In5B2N7 (R3m)

This crystal was derived from Ga5B2N7 (R3m; itself made from GaN by substitution) by replacing Ga by In.

We optimised the atoms and lattice with plane-wave r2SCAN in VASP, keeping the symmetry. For comparison we relaxed it with PBEsol (Quantum ESPRESSO).

Computing times, on virtual CPUs of a shared AMD EPYC server
Method | k-points | One run
r2SCAN (VASP) | 9×9×9 | not given
PBEsol (Quantum ESPRESSO) | 9×9×9 | 5.6 min on 16 CPUs
One run is the wall time to compute the 14-atom cell from scratch, at fixed geometry with those k-points, plus any analysis of its bands, orbitals and charges, which differs between methods.

A machine-learned potential finds that this structure, once disturbed, distorts and gains at least 322 meV per atom.

{"space_group": "R3m (No. 160, hexagonal axes)", "abc_angstrom": [3.316, 3.316, 57.055], "angles": [90, 90, 120], "sites": [["B", "3a", 0, 0, 0.5759], ["B", "3a", 0, 0, 0.7161], ["N", "3a", 0, 0, 0.32], ["N", "3a", 0, 0, 0.6012], ["N", "3a", 0, 0, 0.8999], ["N", "3a", 0, 0, 0.1798], ["N", "3a", 0, 0, 0.4603], ["N", "3a", 0, 0, 0.7414], ["N", "3a", 0, 0, 0.0402], ["In", "3a", 0, 0, 0.0028], ["In", "3a", 0, 0, 0.2833], ["In", "3a", 0, 0, 0.8625], ["In", "3a", 0, 0, 0.143], ["In", "3a", 0, 0, 0.4235]]}

At 0 K, the machine-learned potential PET-OMat-S finds it unstable, with imaginary vibration at the zone centre (down to 253i cm⁻¹). In r2SCAN it is unstable against its elements.

Method | Band gap (eV) | Formation energy (eV/atom) | Volume per atom (Å³) | Harmonic-mean electron mass (m_e)
r2SCAN | 0.37 | 0.084 | 12.93 | 0.071
PBEsol | 0.12 | 0.115 | 12.68 | n/a

In r2SCAN the gap is direct; the valence edge is mainly N p; the conduction edge is mainly N s and In s. The tight-binding model GFN1-xTB disagrees on the volume per atom, giving 13.96 Å³. mBJ in the program VASP has no result, as it failed a test of convergence.